Computed properties of SnGe4O9 (C2)

The starting structure is a calculated one from the Open Quantum Materials Database.

Our DFT code relaxed the cell in r2SCAN, with our DFT code's soft PAW datasets, plane waves to 500 eV, Gaussian smearing of 0.02 eV. That geometry also served for the hybrid HSE06 (our DFT code). A copy was also relaxed with PBEsol (our DFT code).

Computing times, on virtual CPUs of a shared AMD EPYC server
Method | k-points | One run
r2SCAN (our DFT code) | 4×4×6 | 83 s on 1 CPU
PBEsol (our DFT code) | 4×4×6 | 49 s on 1 CPU
r2SCAN+rVV10 (our DFT code) | 4×4×6 | 64 s on 1 CPU
DD-RSH-CAM (VASP) | 2×2×3 | not given
HSE06 (our DFT code) | 3×3×4 | 1.7 min on 1 CPU
One run is the wall time to compute the 14-atom cell from scratch, at fixed geometry with those k-points, plus any analysis of its bands, orbitals and charges, which differs between methods. One run of DD-RSH-CAM (VASP) leaves out the run for its permittivity. Semilocal runs correct the energies, forces and stresses of HSE06 (our DFT code) for a coarse k-mesh, and a single run's time leaves them out.

The HSE06 k-mesh is coarse, which can put its gap about 0.05 eV off.

The crystal is monoclinic (C2). Its primitive cell in POSCAR format:
SnGe4O9
1.0
3.6922 -5.7537 0.0239
3.6922 5.7537 0.0239
-1.9733 0 4.2051
O Ge Sn
9 4 1
Direct
0.7407 0.2593 0
0.2791 0.9325 0.8443
0.0675 0.7209 0.1557
0.5442 0.717 0.8641
0.283 0.4558 0.1359
0.7668 0.63 0.4968
0.37 0.2332 0.5032
0.5273 0.913 0.3931
0.087 0.4727 0.6069
0.3037 0.6963 0
0.48 0.52 0.5
0.9208 0.5189 0.3186
0.4811 0.0792 0.6814
0.0118 0.9882 0

Property | r2SCAN | HSE06 | PBEsol
Band gap (eV) | 3.84 | 4.67 | 3.13
Formation energy (eV/atom) | −1.691 | n/a | −1.621
Volume per atom (Å³) | 12.80 | n/a | 12.73
Mean static permittivity | 19.4 | n/a | 21.2

In r2SCAN the gap is indirect; the valence edge is mainly O p and Sn s; the conduction edge is mainly Ge s and O p. The hybrid DD-RSH-CAM in the program VASP disagrees on the band gap, giving 5.92 eV.

At 0 K, r2SCAN finds no imaginary vibration at the zone centre, though PBEsol finds it unstable against strain.